Relaxed structures: Hf3Zr2N5

One point defect at a time was put into Hf3Zr2N5: N vacancy (site 1 of 3); Zr vacancy; H interstitial. The perfect cell has 30 atoms. Its lattice was held, and the atoms relaxed.

A neutral N vacancy (site 1 of 3) in Hf3Zr2N5 (R-3m), 30-atom cell, relaxed in r2SCAN (VASP):
29
Lattice="2.7784 0 4.8123 2.7784 0 -4.8123 -1.8522 13.1629 0" pbc="T T T"
Zr 1.851 2.647 -3.208
N 1.85 6.562 -3.208
Zr 1.814 10.518 -3.208
N 0.922 1.247 -1.611
N 2.783 4.037 -1.612
Hf 0.927 5.273 -1.603
Hf 2.755 7.888 -1.563
N 0.926 9.138 -1.601
N 2.778 11.923 -1.603
Hf 0.926 13.159 -1.603
N 3.701 1.247 0.007
Zr 1.852 2.648 -0.011
N 0.004 4.037 0.008
Hf 3.706 5.273 -0.001
N 1.854 6.562 -0.004
Hf -0.023 7.888 -0.041
N 3.704 9.138 -0.003
Zr 1.871 10.518 -0.033
N 0 11.923 -0.001
N 0.934 1.258 1.604
N 2.769 4.027 1.604
Hf 0.924 5.277 1.604
Hf 2.827 7.888 1.604
N 2.777 11.921 1.604
Hf 0.928 13.158 1.604
Zr 1.852 2.648 3.22
N 1.854 6.562 3.212
Zr 1.871 10.518 3.241
Hf 0.926 13.159 4.811

A neutral N vacancy (site 1 of 3) in Hf3Zr2N5 (R-3m), 30-atom cell, relaxed in PBEsol (VASP):
29
Lattice="2.7639 0 4.7873 2.7639 0 -4.7873 -1.8426 13.0635 0" pbc="T T T"
Zr 1.842 2.624 -3.192
N 1.845 6.522 -3.192
Zr 1.789 10.451 -3.192
Hf 2.764 0.001 -1.595
N 0.917 1.254 -1.603
N 2.768 3.988 -1.603
Hf 0.922 5.231 -1.595
N 0.921 9.084 -1.593
N 2.767 11.814 -1.599
Hf 2.736 7.821 -1.546
Hf 0 0.001 -0.001
N 3.681 1.254 0.007
Zr 1.842 2.624 -0.007
N 0.004 3.988 0.008
Hf 3.686 5.231 -0.001
N 1.842 6.521 0
Hf -0.028 7.821 -0.05
N 3.685 9.084 -0.003
Zr 1.869 10.451 -0.046
N 0.003 11.814 0.003
N 0.929 1.261 1.596
N 2.755 3.981 1.596
Hf 0.919 5.243 1.596
Hf 2.822 7.821 1.596
N 2.758 11.812 1.596
Hf 0.924 13.053 1.596
Zr 1.842 2.624 3.199
N 1.842 6.521 3.191
Zr 1.869 10.451 3.238

A neutral Zr vacancy in Hf3Zr2N5 (R-3m), 30-atom cell, relaxed in r2SCAN (VASP):
29
Lattice="2.7784 0 4.8123 2.7784 0 -4.8123 -1.8522 13.1629 0" pbc="T T T"
Zr 1.849 2.647 -3.218
N 1.852 6.6 -3.207
Zr 1.852 10.505 -3.207
N 0.899 9.124 -1.653
N 2.812 11.925 -1.664
N 0.926 1.229 -1.605
N 2.779 4.037 -1.607
Hf 0.93 5.264 -1.595
Hf 0.948 13.113 -1.562
Hf 2.748 7.952 -1.55
N 3.704 1.25 0
Zr 1.858 2.633 0
N -0.001 4.038 0
Hf 3.696 5.277 0
N 1.853 6.571 0
Hf 0.063 7.954 0
N 3.762 9.124 0
N -0.069 11.924 0
Hf 3.656 13.109 0
Hf 2.748 7.952 1.55
N 0.926 1.229 1.605
N 2.779 4.037 1.607
Hf 0.93 5.264 1.595
Hf 0.948 13.113 1.562
N 0.899 9.124 1.653
N 2.812 11.925 1.664
Zr 1.849 2.647 3.218
N 1.852 6.6 3.207
Zr 1.852 10.505 3.207

A neutral Zr vacancy in Hf3Zr2N5 (R-3m), 30-atom cell, relaxed in PBEsol (VASP):
29
Lattice="2.7639 0 4.7873 2.7639 0 -4.7873 -1.8426 13.0635 0" pbc="T T T"
Zr 1.84 2.622 -3.199
N 1.842 6.554 -3.19
Zr 1.843 10.434 -3.19
N 0.921 1.233 -1.597
N 2.765 3.986 -1.598
Hf 0.925 5.228 -1.588
N 0.895 9.07 -1.642
N 2.794 11.821 -1.649
Hf 0.945 13.017 -1.554
Hf 2.736 7.885 -1.546
N 3.685 1.26 0
Zr 1.848 2.609 0
N -0.001 3.986 0
Hf 3.678 5.239 0
N 1.843 6.525 0
Hf 0.057 7.887 0
N 3.738 9.07 0
N -0.06 11.82 0
Hf 3.637 13.015 0
Hf 2.736 7.885 1.546
N 0.921 1.233 1.597
N 2.765 3.986 1.598
Hf 0.925 5.228 1.588
N 0.895 9.07 1.642
N 2.794 11.821 1.649
Hf 0.945 13.017 1.554
Zr 1.84 2.622 3.199
N 1.842 6.554 3.19
Zr 1.843 10.434 3.19

A neutral H interstitial in Hf3Zr2N5 (R-3m), 30-atom cell, relaxed in r2SCAN (VASP):
31
Lattice="2.7784 0 4.8123 2.7784 0 -4.8123 -1.8522 13.1629 0" pbc="T T T"
Zr 1.862 2.657 -3.223
N 1.849 6.598 -3.203
Zr 1.853 10.499 -3.218
N 0.983 1.193 -1.7
N 2.779 4.017 -1.602
Hf 0.934 5.264 -1.617
Hf 2.778 7.924 -1.604
N 0.926 9.123 -1.603
N 2.789 11.896 -1.586
Hf 0.927 13.126 -1.604
Hf 0.003 0.027 0
N 3.593 1.197 0
H -0.001 2.038 0
Zr 1.829 2.655 0
N -0.001 4.197 0
Hf 3.689 5.266 0
N 1.857 6.599 0
Hf -0.002 7.893 0
N 3.706 9.122 0
Zr 1.852 10.5 0
N -0.021 11.905 0
N 2.779 4.017 1.602
Hf 0.934 5.264 1.617
Hf 2.778 7.924 1.604
N 0.926 9.123 1.603
N 2.789 11.896 1.586
Hf 0.927 13.126 1.604
N 0.983 1.193 1.7
Zr 1.862 2.657 3.223
N 1.849 6.598 3.203
Zr 1.853 10.499 3.218

A neutral H interstitial in Hf3Zr2N5 (R-3m), 30-atom cell, relaxed in PBEsol (VASP):
31
Lattice="2.7639 0 4.7873 2.7639 0 -4.7873 -1.8426 13.0635 0" pbc="T T T"
Zr 1.851 2.628 -3.208
N 1.841 6.546 -3.187
Zr 1.843 10.429 -3.2
N 0.974 1.211 -1.687
N 2.765 3.968 -1.595
Hf 0.927 5.235 -1.605
Hf 2.764 7.855 -1.596
N 0.921 9.078 -1.594
N 2.772 11.793 -1.583
Hf 0.922 13.032 -1.596
Hf 0.002 0.015 0
N 3.581 1.213 0
H 0 1.997 0
Zr 1.822 2.626 0
N -0.001 4.121 0
Hf 3.675 5.237 0
N 1.845 6.547 0
Hf 0 7.827 0
N 3.686 9.074 0
Zr 1.842 10.43 0
N -0.015 11.801 0
N 2.765 3.968 1.595
Hf 0.927 5.235 1.605
Hf 2.764 7.855 1.596
N 0.921 9.078 1.594
N 2.772 11.793 1.583
Hf 0.922 13.032 1.596
N 0.974 1.211 1.687
Zr 1.851 2.628 3.208
N 1.841 6.546 3.187
Zr 1.843 10.429 3.2
